Crystal record: Pb4Nb2O9 (P63/m)

Pb4Nb2O9 was modelled from Ba4Nb2O9 (P63/m) by replacing Ba by Pb.

VASP relaxed the cell in HSE06, with PBE PAW potentials (O, Nb_sv, Pb_d), a 520 eV cutoff, Gaussian smearing of 0.02 eV, 25% exact exchange screened at 0.2 1/Å, and energies, forces and stresses corrected to twice the k-points along each axis by r2SCAN's change. A copy was also relaxed with r2SCAN (VASP) and the machine-learned potential SevenNet-l3i5.

Computing times, on virtual CPUs of a shared AMD EPYC server
Method | k-points | One run
HSE06 (VASP) | 2×2×1 | 8.8 min on 16 CPUs
r2SCAN (VASP) | 4×4×2 | 3.2 min on 16 CPUs
TASK (VASP) | 4×4×2 | 4.5 min on 8 CPUs
LC-ωPBE (VASP) | 3×3×1 | 21 min on 16 CPUs
SevenNet-l3i5 | n/a | 2.1 s on 1 CPU
One run is the wall time to compute the 30-atom cell from scratch, at fixed geometry with those k-points, plus any analysis of its bands, orbitals and charges, which differs between methods. Semilocal runs correct the energies, forces and stresses of HSE06 (VASP) for a coarse k-mesh, and a single run's time leaves them out.

Spin-orbit coupling is left out of the properties listed below, though the crystal holds Pb. The HSE06 k-mesh is coarse, which can put its gap about 0.1 eV off.

{"space_group": "P63/m (No. 176)", "abc_angstrom": [5.917, 5.917, 15.978], "angles": [90, 90, 120], "sites": [["O", "6h", 0.45, 0.038, 0.25], ["O", "12i", 0.3527, 0.2608, 0.1053], ["Nb", "4f", 0.6667, 0.3333, 0.1545], ["Pb", "2a", 0, 0, 0.25], ["Pb", "2b", 0, 0, 0], ["Pb", "4f", 0.3333, 0.6667, 0.1414]]}

Band gap (eV): HSE06 gives 3.82, r2SCAN gives 2.97
Formation energy (eV/atom): HSE06 gives −1.887, r2SCAN gives −2.054, SevenNet-l3i5 gives −1.798
Volume per atom (Å³): HSE06 gives 16.15, r2SCAN gives 16.15, SevenNet-l3i5 gives 16.74
Bulk modulus (GPa): SevenNet-l3i5 gives 81

In HSE06 the conduction edge is mainly Nb d and Pb p. LC-ωPBE typically makes a semiconductor's gap 4.5 eV too wide. The hybrid LC-ωPBE in the program VASP disagrees on the band gap, giving 8.66 eV. mBJ in the program VASP has no result, as it failed a test of convergence.

At 0 K, SevenNet-l3i5 finds a vibration that is very soft or unstable.